Relaxed structures: GaBO3

One point defect at a time was put into GaBO3: B vacancy; O vacancy; H interstitial. The perfect cell has 40 atoms. Its lattice was held, and the atoms relaxed.

A neutral B vacancy in GaBO3 (R-3c), 40-atom cell, spin-polarized, relaxed in PBEsol (VASP):
{"group": "R32", "cell": {"a": 9.18, "c": 14.172}, "sites": [["B", "3a", 0, 0, 0], ["B", "9d", 0, 0.4979, 0], ["B", "9e", 0, 0.4991, 0.5], ["Ga", "6c", 0, 0, 0.2506], ["Ga", "18f", 0.0043, 0.5037, 0.2511], ["O", "9d", 0, 0.3477, 0], ["O", "9d", 0, 0.849, 0], ["O", "9e", 0, 0.1546, 0.5], ["O", "9e", 0, 0.6502, 0.5], ["O", "18f", 0.0153, 0.1827, 0.8333], ["O", "18f", 0.0182, 0.835, 0.3329]]}

A neutral H interstitial in GaBO3 (R-3c), 40-atom cell, relaxed in PBEsol (VASP):
41
Lattice="4.59 2.65 -4.724 4.59 -2.65 4.724 0 -5.3001 -4.724" pbc="T T T"
Ga 4.593 -2.64 -9.432
Ga 2.305 -3.977 -7.058
H 5.783 -1.919 -6.941
O 5.307 -1.54 -6.025
O 5.281 -3.88 -5.862
O 3.19 -2.667 -5.84
B 4.537 -2.742 -5.832
Ga 2.305 -1.291 -4.699
B 2.376 -3.899 -3.565
O 3.736 -3.943 -3.555
O 3.955 -1.182 -3.576
O 6.223 -5.162 -3.515
B 6.909 -3.967 -3.515
O 8.292 -3.958 -3.511
O 6.225 -2.763 -3.522
O 1.646 -2.738 -3.533
B 4.624 0.023 -3.524
O 6.008 0.026 -3.528
O 3.935 1.219 -3.489
O 1.633 -5.087 -3.39
Ga 4.623 -2.634 -2.339
O 5.295 -6.495 -1.154
O 3.228 -5.294 -1.153
B 4.612 -5.292 -1.158
O 5.299 -4.096 -1.155
O 2.994 -2.532 -1.18
O 7.601 -2.52 -1.152
B 2.308 -1.333 -1.152
O 5.524 -1.33 -1.154
O 0.924 -1.334 -1.142
B 6.9 -1.332 -1.143
O 2.987 -0.133 -1.122
O 7.594 -0.14 -1.148
Ga 4.622 -0.02 0.031
Ga 2.367 -3.96 0.071
O 3.937 -3.804 1.205
B 4.632 -2.613 1.201
O 6.005 -2.626 1.207
O 3.927 -1.433 1.204
Ga 4.566 -5.216 2.349
Ga 2.361 -1.371 2.411
